YCu4Zn2 (I4/mmm)

The starting structure is a calculated one from the Alexandria database (agm005941444).

We optimised the atoms and lattice with plane-wave r2SCAN in our DFT code, keeping the symmetry. We then ran the hybrid HISS (our DFT code) on the result. For comparison we relaxed it with PBEsol (our DFT code) and the machine-learned potential PET-MAD-S 1.6.

Computing times, on virtual CPUs of a shared AMD EPYC server
Method | k-points | One run
r2SCAN (our DFT code) | 9×9×9 | 56 s on 1 CPU
r2SCAN (VASP) | 9×9×9 | not given
PBEsol (our DFT code) | 9×9×9 | 36 s on 1 CPU
r2SCAN+SOC (our DFT code) | 9×9×9 | 74 s on 2 CPUs
HSE06 (our DFT code) | 9×9×9 | 61 s on 12 CPUs
HISS (our DFT code) | 9×9×9 | 51 s on 12 CPUs
PET-MAD-S 1.6 | n/a | under 1 s on 1 CPU
One run is the wall time to compute the 7-atom cell from scratch, at fixed geometry with those k-points, plus any analysis of its bands, orbitals and charges, which differs between methods.

HISS tends to make a metal's bands too wide and its moments too large, so a GGA is often nearer to measurement. HISS is a doubly range-separated hybrid on PBE, with exact exchange only at middle range. The density of states is a broadened average over interpolated bands, and can be 20% or more from the value at the Fermi level itself.

The crystal is tetragonal (I4/mmm). Its primitive cell in JSON:
{"lattice_angstrom": [[-3.1971, 3.1971, 2.4716], [3.1971, -3.1971, 2.4716], [3.1971, 3.1971, -2.4716]], "species": ["Cu", "Cu", "Cu", "Cu", "Zn", "Zn", "Y"], "fractional": [[0.3103, 0.3103, 0.6206], [0.6897, 0.6897, 0.3794], [0.3103, 0.6897, 0.0], [0.6897, 0.3103, 0.0], [0.75, 0.25, 0.5], [0.25, 0.75, 0.5], [0.0, 0.0, 0.0]]}

Property | r2SCAN | PBEsol | PET-MAD-S 1.6 | HISS
Formation energy (eV/atom) | −0.236 | −0.231 | −0.237 | n/a
Volume per atom (Å³) | 14.44 | 14.16 | 14.44 | n/a
Bulk modulus (GPa) | n/a | 118 | 100 | n/a
Density of states at E_F (states/eV per atom) | 0.45 | 0.47 | n/a | 0.38
Shear modulus (GPa) | n/a | 42 | 41 | n/a
Debye temperature from elasticity (K) | n/a | 318 | 312 | n/a

It has no band gap in r2SCAN. It has none in HSE06 or HISS either.

At 0 K, PBEsol finds no imaginary vibration at the zone centre.